Relaxed structures: Fe2Ni3

Films of Fe2Ni3 with (100) faces were cut to different thicknesses. Each has the bulk's composition, and bare surfaces. Indices refer to the conventional cell of the ordered crystal (C2/m). On the cubic axes of the simpler crystal in which Fe and Ni aren't told apart, (100) is of the type {211}. The in-plane lattice was held at the bulk's, and all atoms relaxed.

Fe2Ni3 (C2/m), spin-polarized, relaxed in LDA (VASP):
{"group": "C2/m", "cell": {"a": 8.107, "b": 2.432, "c": 5.991, "beta": 119.21}, "sites": [["Fe", "4i", 0.1971, 0, 0.2938], ["Ni", "2c", 0, 0, 0.5], ["Ni", "4i", 0.0993, 0.5, 0.8964]]}

The (100) surface of Fe2Ni3 (C2/m), 3.5 Å film, spin-polarized, relaxed in LDA (VASP):
5
Lattice="5.991 0 0 0 2.4317 0 0 0 15.7891" pbc="T T F"
Ni 0.713 0 6.783
Fe 2.765 1.216 7.023
Ni 4.974 1.216 7.895
Fe 1.192 1.216 8.766
Ni 3.244 0 9.006

The (100) surface of Fe2Ni3 (C2/m), 7.1 Å film, spin-polarized, relaxed in LDA (VASP):
10
Lattice="5.991 0 0 0 2.4317 0 0 0 19.3269" pbc="T T F"
Fe 2.905 1.216 6.611
Ni 0.933 0 7.258
Ni 4.953 1.216 7.818
Ni 2.998 0 8.613
Fe 0.996 1.216 9.335
Fe 4.94 0 9.992
Ni 2.937 1.216 10.714
Ni 0.982 0 11.509
Ni 5.003 1.216 12.069
Fe 3.031 0 12.716

The (100) surface of Fe2Ni3 (C2/m), 10.6 Å film, spin-polarized, relaxed in LDA (VASP):
15
Lattice="5.991 0 0 0 2.4317 0 0 0 22.8647" pbc="T T F"
Fe 2.912 1.216 6.629
Ni 0.931 0 7.231
Ni 4.951 1.216 7.822
Ni 2.993 0 8.642
Fe 0.996 1.216 9.292
Fe 4.937 0 9.998
Ni 2.94 1.216 10.764
Ni 0.961 0 11.432
Ni 4.974 1.216 12.101
Fe 2.977 0 12.866
Fe 0.927 1.216 13.573
Ni 4.92 0 14.223
Ni 2.963 1.216 15.043
Ni 0.992 0 15.634
Fe 5.002 1.216 16.236
